Relaxed structures: PdO2F2

In PdO2F2, every O atom was replaced by S or Se. Each began in the structure of PdO2F2, and the atoms and the lattice relaxed within its symmetry.

PdO2F2 (P-1), relaxed in rev-vdW-DF2 (VASP):
{"group": "P-1", "cell": {"a": 4.768, "b": 5.45, "c": 5.688, "alpha": 69.34, "beta": 87.33, "gamma": 68.52}, "sites": [["F", "2i", 0.2204, 0.0453, 0.8656], ["F", "2i", 0.2537, 0.4355, 0.1346], ["O", "2i", 0.1842, 0.6839, 0.5716], ["O", "2i", 0.3085, 0.8522, 0.4275], ["Pd", "2i", 0.0183, 0.187, 0.1565]]}
